Orthorhombic SrPbHf2S6 from first principles

This crystal was derived from CaPbHf2O6 (Amm2; itself made from CaPbTi2O6 by substitution) by replacing Ca by Sr, then replacing O by S.

Structure relaxed by PBEsol in the program Quantum ESPRESSO. Also run on that structure: the hybrid HSE06@PBE (GPAW). Relaxed separately: the machine-learned potential MACE-MPA-0.

Computing times, on virtual CPUs of a shared server
Method | k-points | One run
PBEsol (Quantum ESPRESSO) | 5×4×4 | 4.2 min on 8 CPUs
r2SCAN (VASP) | 5×4×4 | not given
HSE06@PBE (GPAW) | 3×2×2 | not given
MACE-MPA-0 | n/a | under 1 s on 1 CPU
One run is the wall time to compute the 10-atom cell from scratch, at fixed geometry with those k-points, plus any analysis of its bands, orbitals and charges, which differs between methods.

A machine-learned potential finds that this structure, once disturbed, distorts and gains at least 48 meV per atom. Spin-orbit coupling is left out of the properties listed below, though the crystal holds Pb. The formation energy's elemental references include the S8 molecule.

data_SrPbHf2S6
_symmetry_space_group_name_H-M 'Amm2'
_symmetry_Int_Tables_number 38
_cell_length_a 5.036
_cell_length_b 9.581
_cell_length_c 9.566
_cell_angle_alpha 90
_cell_angle_beta 90
_cell_angle_gamma 90
loop_
_atom_site_label
_atom_site_fract_x
_atom_site_fract_y
_atom_site_fract_z
S1 0.5 0.1752 0.0136
S2 0 0.2341 0.2776
S3 0.5 0 0.3401
S4 0.5 0 0.6966
Sr1 0 0 0.9766
Hf1 0.5 0.2496 0.26
Pb1 0 0 0.4763

Band gap (eV): PBEsol gives 0.98, HSE06@PBE gives 1.93
Formation energy (eV/atom): PBEsol gives −1.477, MACE-MPA-0 gives −1.409
Volume per atom (Å³): PBEsol gives 23.08, MACE-MPA-0 gives 23.81
Bulk modulus (GPa): MACE-MPA-0 gives 53
Harmonic-mean electron mass (m_e): PBEsol gives 0.398
Harmonic-mean hole mass (m_e): PBEsol gives 0.41

In PBEsol the gap is direct; the valence edge is mainly S p; the conduction edge is mainly Hf d.

At 0 K, MACE-MPA-0 finds it unstable, with imaginary vibration in a supercell of 80 atoms (down to 72i cm⁻¹).